Relaxed structures: Ag2O

Biaxial strain was applied to Ag2O in the (110) plane. Positive strain is tensile. The atoms and the rest of the lattice relaxed, so that the only stress is the imposed one.

Ag2O (Pn-3m), -1.6% biaxial strain in the (110) plane, relaxed in PBEsol (VASP):
{"group": "Cmme", "cell": {"a": 6.545, "b": 6.867, "c": 4.628}, "sites": [["Ag", "4d", 0, 0, 0.5], ["Ag", "4e", 0.25, 0.25, 0], ["O", "4g", 0, 0.25, 0.7382]]}

Ag2O (Pn-3m), -0.8% biaxial strain in the (110) plane, relaxed in PBEsol (VASP):
{"group": "Cmme", "cell": {"a": 6.599, "b": 6.762, "c": 4.666}, "sites": [["Ag", "4d", 0, 0, 0.5], ["Ag", "4e", 0.25, 0.25, 0], ["O", "4g", 0, 0.25, 0.7441]]}

Ag2O (Pn-3m), +0.8% biaxial strain in the (110) plane, relaxed in PBEsol (VASP):
{"group": "Cmme", "cell": {"a": 6.541, "b": 6.705, "c": 4.741}, "sites": [["Ag", "4d", 0, 0, 0.5], ["Ag", "4e", 0.25, 0.25, 0], ["O", "4g", 0, 0.25, 0.7442]]}

Ag2O (Pn-3m), +1.6% biaxial strain in the (110) plane, relaxed in PBEsol (VASP):
{"group": "Cmme", "cell": {"a": 6.431, "b": 6.758, "c": 4.779}, "sites": [["Ag", "4d", 0, 0, 0.5], ["Ag", "4e", 0.25, 0.25, 0], ["O", "4g", 0, 0.25, 0.7386]]}

Ag2O (Pn-3m), +1.6% biaxial strain in the (110) plane, relaxed in r2SCAN (VASP):
{"group": "Cmme", "cell": {"a": 6.506, "b": 6.831, "c": 4.83}, "sites": [["Ag", "4d", 0, 0, 0.5], ["Ag", "4e", 0.25, 0.25, 0], ["O", "4g", 0, 0.25, 0.739]]}

Ag2O (Pn-3m), +1.6% biaxial strain in the (110) plane, other dimensions held, relaxed in PBEsol (VASP):
{"group": "Cmme", "cell": {"a": 6.652, "b": 6.758, "c": 4.779}, "sites": [["Ag", "4d", 0, 0, 0.5], ["Ag", "4e", 0.25, 0.25, 0], ["O", "4g", 0, 0.25, 0.7464]]}
